Crystal record: GeSi7C4 (P3m1)

GeSi7C4 was built from SnSi7C4 (P3m1; itself made from Si by substitution) by replacing Sn by Ge.

Method
We optimised the atoms and lattice with plane-wave rev-vdW-DF2 in VASP, keeping the symmetry.

Computing times, on virtual CPUs of a shared server
Method | k-points | One run
rev-vdW-DF2 (VASP) | 11×11×2 | not given
r2SCAN (GPAW) | 11×11×2 | 5.5 min on 2 CPUs
One run is the wall time to compute the 12-atom cell from scratch, at fixed geometry with those k-points, plus any analysis of its bands, orbitals and charges, which differs between methods.

An atom moved by 0.8 Å as the cell relaxed, so its bonds may not be those that it was built with. The density of states is a broadened average over interpolated bands, and can be 20% or more from the value at the Fermi level itself. The formation energy's elemental references include diamond-cubic C.

Structure
data_GeSi7C4
_symmetry_space_group_name_H-M 'P3m1'
_symmetry_Int_Tables_number 156
_cell_length_a 3.218
_cell_length_b 3.218
_cell_length_c 17.38
_cell_angle_alpha 90
_cell_angle_beta 90
_cell_angle_gamma 120
loop_
_atom_site_label
_atom_site_fract_x
_atom_site_fract_y
_atom_site_fract_z
C1 0 0 0.1549
C2 0.3333 0.6667 0.2992
C3 0.6667 0.3333 0.4423
C4 0 0 0.7324
Si1 0.6667 0.3333 0.1205
Si2 0 0 0.2644
Si3 0.3333 0.6667 0.408
Si4 0 0 0.6231
Si5 0.6667 0.3333 0.5512
Si6 0.3333 0.6667 0.7656
Si7 0.6667 0.3333 0.9846
Ge1 0.3333 0.6667 0.9039

Properties
Property | rev-vdW-DF2
Formation energy (eV/atom) | 0.160
Volume per atom (Å³) | 12.99
Density of states within 0.4 eV of E_F (states/eV per atom) | 0.21

It has no band gap in rev-vdW-DF2. The tight-binding model GFN1-xTB disagrees on the volume per atom, giving 14.41 Å³.

Stability
In rev-vdW-DF2 it is unstable against its elements.